Relaxed structures: MoFeNi2

Biaxial strain was applied to MoFeNi2 in the (001) plane. Positive strain is tensile. Indices refer to the conventional cell of the ordered crystal (Pmmm). On the tetragonal axes of the simpler crystal in which Fe and Mo aren't told apart, (001) is of the type {100}. The atoms and the rest of the lattice relaxed, so that the only stress is the imposed one.

MoFeNi2 (Pmmm), +1% biaxial strain in the (001) plane, spin-polarized, relaxed in PBEsol (VASP):
{"group": "Pmmm", "cell": {"a": 2.568, "b": 3.709, "c": 4.981}, "sites": [["Fe", "1a", 0, 0, 0], ["Mo", "1c", 0, 0, 0.5], ["Ni", "2t", 0.5, 0.5, 0.2427]]}

MoFeNi2 (Pmmm), +2% biaxial strain in the (001) plane, spin-polarized, relaxed in PBEsol (VASP):
{"group": "Pmmm", "cell": {"a": 2.594, "b": 3.745, "c": 4.952}, "sites": [["Fe", "1a", 0, 0, 0], ["Mo", "1c", 0, 0, 0.5], ["Ni", "2t", 0.5, 0.5, 0.2434]]}

MoFeNi2 (Pmmm), +3% biaxial strain in the (001) plane, spin-polarized, relaxed in PBEsol (VASP):
{"group": "Pmmm", "cell": {"a": 2.619, "b": 3.782, "c": 4.927}, "sites": [["Fe", "1a", 0, 0, 0], ["Mo", "1c", 0, 0, 0.5], ["Ni", "2t", 0.5, 0.5, 0.244]]}

MoFeNi2 (Pmmm), +3% biaxial strain in the (001) plane, other dimensions held, spin-polarized, relaxed in PBEsol (VASP):
{"group": "Pmmm", "cell": {"a": 2.619, "b": 3.782, "c": 5.013}, "sites": [["Fe", "1a", 0, 0, 0], ["Mo", "1c", 0, 0, 0.5], ["Ni", "2t", 0.5, 0.5, 0.2443]]}
